Computed properties of Fe2Co2Al3Si (P4/mmm)

This crystal was built from Fe4Al3Si (P4/mmm) by making a 4 + 4 superlattice of Fe and Co (001) planes (on the ordered crystal's own axes).

VASP relaxed the cell in PBEsol, with PBE PAW potentials (Al, Si, Fe, Co), a 450 eV cutoff, Gaussian smearing of 0.1 eV. That geometry also served for LDA (Quantum ESPRESSO).

Computing times, on virtual CPUs of a shared AMD EPYC server
Method | k-points | One run
PBEsol (VASP) | 12×12×2 | not given
LDA (Quantum ESPRESSO) | 12×12×2 | 13 min on 16 CPUs
PBEsol+DMFT (w2dynamics) | 12×12×2 | not given
One run is the wall time to compute the 16-atom cell from scratch, at fixed geometry with those k-points, plus any analysis of its bands, orbitals and charges, which differs between methods. DMFT's k-points and times are for primitive cells, which can have fewer atoms, and one run covers its bands and all the iterations of its loop.

The anisotropy is the energy with the spins across an axis, as a mean over such directions, less that with them along it. Here that axis is the crystal's main axis of symmetry. It is the spin-orbit part alone, with no dipolar or shape energy, for a perfectly ordered crystal at 0 K, from the magnetic force theorem on a finer k-mesh than the one listed (in the first method, 23×23×3). In tests on 17 metals, PBEsol gave the measured sign for 16, but came within a factor of two for only 10. Bulk Fe2Co2Al3Si (4 + 4 superlattice) was computed with parallel spins. At its relaxed geometry under PBEsol, one antiparallel start ends within 15 meV per magnetic atom, so the true order is left open.

Method | Formation energy (eV/atom) | Spin moment per atom (μB) | Volume per atom (Å³) | Magnetocrystalline anisotropy (positive for an easy axis), in meV/atom
PBEsol | −0.555 | 0.11 | 11.07 | −0.005
LDA | n/a | 0.04 | n/a | n/a

It has no band gap in PBEsol, and the states at the Fermi level are mainly Fe d and Co d. Dynamical mean-field theory (PBEsol+DMFT in w2dynamics; U = 7.3 eV and J = 0.88 eV on Co d; U = 6.6 eV and J = 0.82 eV on Fe d) describes the paramagnet at 600 K. Such results depend on U and J. The paramagnet is a Fermi liquid. It has a mass enhancement of 1.5 and no large unscreened d moment.

The crystal is tetragonal (P4/mmm). Its primitive cell in extended XYZ format, in Å:
16
Lattice="2.809 0 0 0 2.809 0 0 0 22.4556" pbc="T T T"
Al 1.405 1.405 0
Al 1.405 1.405 11.228
Al 1.405 1.405 2.836
Al 1.405 1.405 14.058
Al 1.405 1.405 8.391
Al 1.405 1.405 19.625
Si 1.405 1.405 5.614
Si 1.405 1.405 16.842
Co 0 0 1.465
Co 0 0 9.763
Co 0 0 4.333
Co 0 0 6.895
Fe 0 0 12.638
Fe 0 0 21.046
Fe 0 0 15.544
Fe 0 0 18.139